Computed properties of CaNi2Pd2In6 (Amm2)

CaNi2Pd2In6 was built from CaPd4Ga6 (P-6m2) by replacing 50% of the Pd by Ni in an ordered pattern, then replacing Ga by In.

Our DFT code relaxed the cell in r2SCAN, with our DFT code's soft PAW datasets, plane waves to 500 eV, Gaussian smearing of 0.1 eV. That geometry also served for the hybrid HSE06 (our DFT code). A copy was also relaxed with PBEsol (our DFT code) and the machine-learned potential PET-OMat-S.

Computing times, on virtual CPUs of a shared AMD EPYC server
Method | k-points | One run
r2SCAN (our DFT code) | 5×5×8 | 2.5 min on 1 CPU
r2SCAN (GPAW) | 5×5×8 | not given
PBEsol (our DFT code) | 5×5×8 | 1.8 min on 1 CPU
r2SCAN+rVV10 (our DFT code) | 5×5×8 | 2.9 min on 6 CPUs
r2SCAN-L (VASP) | 5×5×8 | not given
HSE06 (our DFT code) | 5×5×8 | 1.7 min on 8 CPUs
HISS (our DFT code) | 5×5×8 | 1.8 min on 8 CPUs
PET-OMat-S | n/a | under 1 s on 1 CPU
One run is the wall time to compute the 11-atom cell from scratch, at fixed geometry with those k-points, plus any analysis of its bands, orbitals and charges, which differs between methods.

The properties listed below are for a state with no moment on Ni. HSE06 tends to make a metal's bands too wide and its moments too large, so a GGA is often nearer to measurement. The density of states is a broadened average over interpolated bands, and can be 20% or more from the value at the Fermi level itself.

data_CaNi2Pd2In6
_symmetry_space_group_name_H-M 'Amm2'
_symmetry_Int_Tables_number 38
_cell_length_a 4.259
_cell_length_b 7.63
_cell_length_c 13.339
_cell_angle_alpha 90
_cell_angle_beta 90
_cell_angle_gamma 90
loop_
_atom_site_label
_atom_site_fract_x
_atom_site_fract_y
_atom_site_fract_z
Ca1 0 0 0.0028
In1 0 0.3031 0.2389
In2 0 0 0.5271
In3 0.5 0.2133 0.3993
In4 0.5 0 0.2
Ni1 0 0 0.3323
Pd1 0.5 0.3115 0.1045
Ni2 0.5 0 0.7857

Property | r2SCAN | HSE06 | PBEsol | PET-OMat-S
Formation energy (eV/atom) | −0.393 | n/a | −0.364 | −0.339
Volume per atom (Å³) | 19.70 | n/a | 19.33 | 20.33
Bulk modulus (GPa) | n/a | n/a | 95 | 78
Density of states within 0.4 eV of E_F (states/eV per atom) | 0.40 | 0.34 | 0.42 | n/a
Highest phonon at Γ (cm⁻¹) | n/a | n/a | 195 | 183

It has no band gap in r2SCAN. It has none in HSE06 or HISS either.

At 0 K, PBEsol finds no imaginary vibration at the zone centre.